Crystal record: Au3CdPb (P3m1)

The starting structure is that of Au3In2 (P-3m1), with In replaced by equal parts of Cd and Pb in one ordered arrangement.

How was it computed?
We optimised the atoms and lattice with plane-wave PBEsol in VASP, keeping the symmetry. For comparison we relaxed it with the machine-learned potential PET-OMAD-S.

Computing times, on virtual CPUs of a shared server
Method | k-points | One run
PBEsol (VASP) | 9×9×6 | 59 s on 1 CPU
r2SCAN (VASP) | 9×9×6 | 1.7 min on 2 CPUs
PET-OMAD-S | n/a | under 1 s on 1 CPU
One run is the wall time to compute the 5-atom cell from scratch, at fixed geometry with those k-points, plus any analysis of its bands, orbitals and charges, which differs between methods.

A machine-learned potential finds that this structure, once disturbed, distorts and gains at least 7 meV per atom. The density of states is a broadened average over interpolated bands, and can be 20% or more from the value at the Fermi level itself. The k-mesh alone can make changes of about 3% in the density of states, so its trend here is hardly resolved.

Where are the atoms?
data_Au3CdPb
_symmetry_space_group_name_H-M 'P3m1'
_symmetry_Int_Tables_number 156
_cell_length_a 4.604
_cell_length_b 4.604
_cell_length_c 5.857
_cell_angle_alpha 90
_cell_angle_beta 90
_cell_angle_gamma 120
loop_
_atom_site_label
_atom_site_fract_x
_atom_site_fract_y
_atom_site_fract_z
Cd1 0.3333 0.6667 0.3253
Au1 0.3333 0.6667 0.8307
Au2 0 0 0.1642
Au3 0.6667 0.3333 0.0264
Pb1 0 0 0.6534

What does the calculation predict?
Property | Method and value
Formation energy (eV/atom) | PBEsol gives −0.050, PET-OMAD-S gives −0.041
Volume per atom (Å³) | PBEsol gives 21.50, PET-OMAD-S gives 21.45
Density of states at E_F (states/eV per atom) | PBEsol gives 0.29
Highest phonon at Γ (cm⁻¹) | PBEsol gives 131, PET-OMAD-S gives 133

It has no band gap in PBEsol.

What is known of its stability?
At 0 K, PBEsol finds almost no stiffness against one strain.